Relaxed structures: SrHfSb2S2

In SrHfSb2S2, every Sr atom was replaced by Ca, Ba or Pb. Each began in the structure of SrHfSb2S2, and the atoms and the lattice relaxed within its symmetry.

SrHfSb2S2 (P4mm), unstable to distortion according to a learned potential, relaxed in r2SCAN (VASP):
{"group": "P4mm", "cell": {"a": 4.07, "c": 8.833}, "sites": [["Hf", "1b", 0.5, 0.5, 0.3066], ["S", "1a", 0, 0, 0.3609], ["S", "1b", 0.5, 0.5, 0.5902], ["Sb", "2c", 0, 0.5, 0.0282], ["Sr", "1a", 0, 0, 0.6858]]}

CaHfSb2S2 (P4mm), unstable to distortion according to a learned potential, relaxed in PBE (VASP):
{"group": "P4mm", "cell": {"a": 4.044, "c": 8.635}, "sites": [["Ca", "1a", 0, 0, 0.6779], ["Hf", "1b", 0.5, 0.5, 0.3093], ["S", "1a", 0, 0, 0.3651], ["S", "1b", 0.5, 0.5, 0.6028], ["Sb", "2c", 0, 0.5, 0.0225]]}

BaHfSb2S2 (P4mm), unstable to distortion according to a learned potential, relaxed in PBE (VASP):
{"group": "P4mm", "cell": {"a": 4.131, "c": 9.175}, "sites": [["Ba", "1a", 0, 0, 0.6889], ["Hf", "1b", 0.5, 0.5, 0.3045], ["S", "1a", 0, 0, 0.3571], ["S", "1b", 0.5, 0.5, 0.5759], ["Sb", "2c", 0, 0.5, 0.0368]]}

PbHfSb2S2 (P4mm), unstable to distortion according to a learned potential, relaxed in PBE (VASP):
{"group": "P4mm", "cell": {"a": 4.072, "c": 8.999}, "sites": [["Hf", "1b", 0.5, 0.5, 0.3055], ["Pb", "1a", 0, 0, 0.6739], ["S", "1a", 0, 0, 0.3673], ["S", "1b", 0.5, 0.5, 0.5849], ["Sb", "2c", 0, 0.5, 0.0342]]}

CaHfSb2S2 (P4mm), held on the lattice of SrHfSb2S2, relaxed in r2SCAN (VASP):
{"group": "P4mm", "cell": {"a": 4.066, "c": 8.835}, "sites": [["Ca", "1a", 0, 0, 0.6729], ["Hf", "1b", 0.5, 0.5, 0.3088], ["S", "1a", 0, 0, 0.3656], ["S", "1b", 0.5, 0.5, 0.5973], ["Sb", "2c", 0, 0.5, 0.0277]]}

CaHfSb2S2 (P4mm), held on the lattice of SrHfSb2S2, relaxed in PBE (VASP):
{"group": "P4mm", "cell": {"a": 4.085, "c": 8.874}, "sites": [["Ca", "1a", 0, 0, 0.67], ["Hf", "1b", 0.5, 0.5, 0.3096], ["S", "1a", 0, 0, 0.365], ["S", "1b", 0.5, 0.5, 0.598], ["Sb", "2c", 0, 0.5, 0.0287]]}
